Computed properties of CsSnBi (P63mc)

The starting structure is a calculated one from the Alexandria database (agm002243392).

How was it computed?
Structure relaxed by r2SCAN in the program VASP. Relaxed separately: PBEsol (VASP) and the machine-learned potential PET-MAD-S 1.6.

Computing times, on virtual CPUs of a shared Intel Xeon server
Method | k-points | One run
r2SCAN (VASP) | 7×7×2 | 3.1 min on 1 CPU
PBEsol (VASP) | 7×7×2 | 76 s on 1 CPU
PET-MAD-S 1.6 | n/a | under 1 s on 1 CPU
One run is the wall time to compute the 6-atom cell from scratch, at fixed geometry with those k-points, plus any analysis of its bands, orbitals and charges, which differs between methods.

Where are the atoms?
The crystal is hexagonal (P63mc). Its primitive cell in JSON:
{"lattice_angstrom": [[4.6218, 0.0, 0.0], [-2.3109, 4.0026, 0.0], [0.0, 0.0, 14.3022]], "species": ["Sn", "Sn", "Cs", "Cs", "Bi", "Bi"], "fractional": [[0.0, 0.0, 0.2032], [0.0, 0.0, 0.7032], [0.3333, 0.6667, 0.0001], [0.6667, 0.3333, 0.5001], [0.3333, 0.6667, 0.3027], [0.6667, 0.3333, 0.8027]]}

What is known of its stability?
At 0 K, PBEsol finds no imaginary vibration at the zone centre.

What does the calculation predict?
Formation energy (eV/atom): r2SCAN gives −0.369, PBEsol gives −0.299, PET-MAD-S 1.6 gives −0.381
Volume per atom (Å³): r2SCAN gives 44.10, PBEsol gives 42.23, PET-MAD-S 1.6 gives 44.14
Bulk modulus (GPa): PBEsol gives 21, PET-MAD-S 1.6 gives 18
Shear modulus (GPa): PBEsol gives 12, PET-MAD-S 1.6 gives 11
Debye temperature from elasticity (K): PBEsol gives 133, PET-MAD-S 1.6 gives 128
Highest TO phonon at Γ (cm⁻¹): PBEsol gives 145, PET-MAD-S 1.6 gives 134